Crystal record: Gd5Ni6In11 (Cmmm)

The starting structure is that of Pr5Ni6In11 (Cmmm), with Pr replaced by Gd.

VASP relaxed the atoms and the lattice in PBE+U, with PBE PAW potentials (Ni_pv, In_d, Gd), a 520 eV cutoff, Gaussian smearing of 0.1 eV, U = 6 eV on Gd f and 3×3×6 k-points along the computed cell's own vectors. The spins are collinear and spin–orbit coupling is left out, so no moment has an orbital part. An atom's moment is the part within a sphere round it, so the atoms' moments needn't add up to the cell's. In a test, a search of spin orders like the one below ended with antiparallel spins for three in four known antiferromagnets, and with parallel ones for seven in eight ferromagnets.

Computing times, on virtual CPUs of a shared Intel Xeon server
Method | k-points | Work | Runs | Total CPU time
PBE+U (VASP) | 3×3×6 | 1 cell of 22 atoms, relaxed | 5 | 40 h
A total includes any relaxation, mostly from another method's geometry, and further runs for band edges, spin states, other properties or references, whose cells and meshes can differ.

The PBE+U formation energy is against the pure elements, each relaxed by the same method, and has no fitted corrections. In a test on known compounds, such values lay typically 0.05 eV per atom from measured enthalpies, and over 0.18 in one case of ten. It doesn't show whether the crystal is stable against other compounds.

The crystal is orthorhombic (Cmmm). Its 22-atom cell in POSCAR format:
Gd5Ni6In11
1.0
7.3264 -7.2811 0
7.3264 7.2811 0
0 0 4.3521
Ni In Gd
6 11 5
Direct
0.9027 0.0973 0.5
0.5537 0.2793 0
0.4463 0.7207 0
0.0973 0.9027 0.5
0.7207 0.4463 0
0.2793 0.5537 0
0.3042 0.3042 0
0.6958 0.6958 0
0.7229 0.2771 0.5
0.8521 0.5364 0.5
0.1581 0.1581 0.5
0.8419 0.8419 0.5
0.1479 0.4636 0.5
0.2771 0.7229 0.5
0.5364 0.8521 0.5
0 0 0
0.4636 0.1479 0.5
0.0397 0.6914 0
0.3086 0.9603 0
0.6914 0.0397 0
0.9603 0.3086 0
0.5 0.5 0.5

Spin moments in μB, in the same order of atoms:
PBE+U: −0.06 0.00 0.00 −0.06 0.00 0.00 0.00 0.00 −0.01 −0.01 −0.02 −0.02 −0.01 −0.01 −0.01 −0.01 −0.01 6.93 6.93 6.93 6.93 6.92

Net spin moment of the 22-atom cell: PBE+U gives 36.01 μB
Formation energy: PBE+U gives −0.396 eV/atom
Volume: PBE+U gives 21.11 Å³ per atom

In PBE+U the state given has parallel spins, and no gap or one of under 0.1 eV. Its spins started with sizes of 1.5 μB on Ni and 7 μB on Gd. The crystal was first relaxed from a start with the spin of Gd opposed to those of the 3d metals, and two other patterns of signs were then tried at that geometry. The first state is the one given. The nearest other had antiparallel spins that don't cancel, with a net moment of 7.23 μB for this cell, and lay within 1 meV per atom of Gd of it, above or below. So small a difference leaves the true order open. The relaxation kept the symmetry of the atoms and their starting spins. Any distortions of under 0.02 Å were then averaged out.